Relaxed structures: InCu3O2

Films of InCu3O2 with (100) faces were cut to different thicknesses. Each has the bulk's composition, and bare surfaces. Indices refer to the conventional cell of the ordered crystal (P2). The in-plane lattice was held at the bulk's, and all atoms relaxed.

InCu3O2 (P2), relaxed in PBE (Quantum ESPRESSO):
{"group": "P2", "cell": {"a": 4.638, "b": 4.359, "c": 9.694, "beta": 101.93}, "sites": [["Cu", "2e", 0.2133, 0.2929, 0.1484], ["Cu", "2e", 0.2153, 0.7125, 0.3964], ["Cu", "2e", 0.291, 0.2162, 0.5988], ["In", "2e", 0.2555, 0.7708, 0.8575], ["O", "1a", 0, 0.0777, 0], ["O", "1b", 0, 0.9532, 0.5], ["O", "2e", 0.4472, 0.4922, 0.2981]]}

The (100) surface of InCu3O2 (P2), 13.7 Å film, relaxed in PBE (Quantum ESPRESSO):
36
Lattice="4.3584 0 0 0 9.6938 0 0 0 26.1906" pbc="T T F"
In 0.928 8.516 7.039
Cu 3.313 2.012 7.825
O 2.009 3.272 7.755
Cu 2.985 7.136 7.84
O 0.085 0.561 8.006
Cu 1.326 4.915 8.136
O 0.113 6.211 8.722
Cu 3.41 9.322 9.263
In 1.144 2.374 9.596
Cu 1.277 7.296 9.756
Cu 3.334 5.347 9.966
O 2.411 8.52 10.601
O 2.104 4.339 10.945
Cu 3.512 7.59 11.781
In 0.895 0.34 11.968
Cu 1.164 5.526 12.017
Cu 2.876 3.119 12.104
O 3.786 1.869 13.095
O 0.181 6.716 13.095
Cu 2.876 0.619 14.086
In 0.895 3.398 14.222
Cu 1.164 7.906 14.174
Cu 3.512 5.842 14.409
O 2.104 9.093 15.245
O 2.411 4.912 15.59
Cu 3.334 8.085 16.224
Cu 1.277 6.136 16.435
In 1.144 1.364 16.594
Cu 3.41 4.11 16.928
O 0.113 7.22 17.469
Cu 1.326 8.517 18.054
O 0.085 3.177 18.185
O 2.009 0.466 18.436
Cu 3.313 1.726 18.365
Cu 2.985 6.296 18.351
In 0.928 4.916 19.152
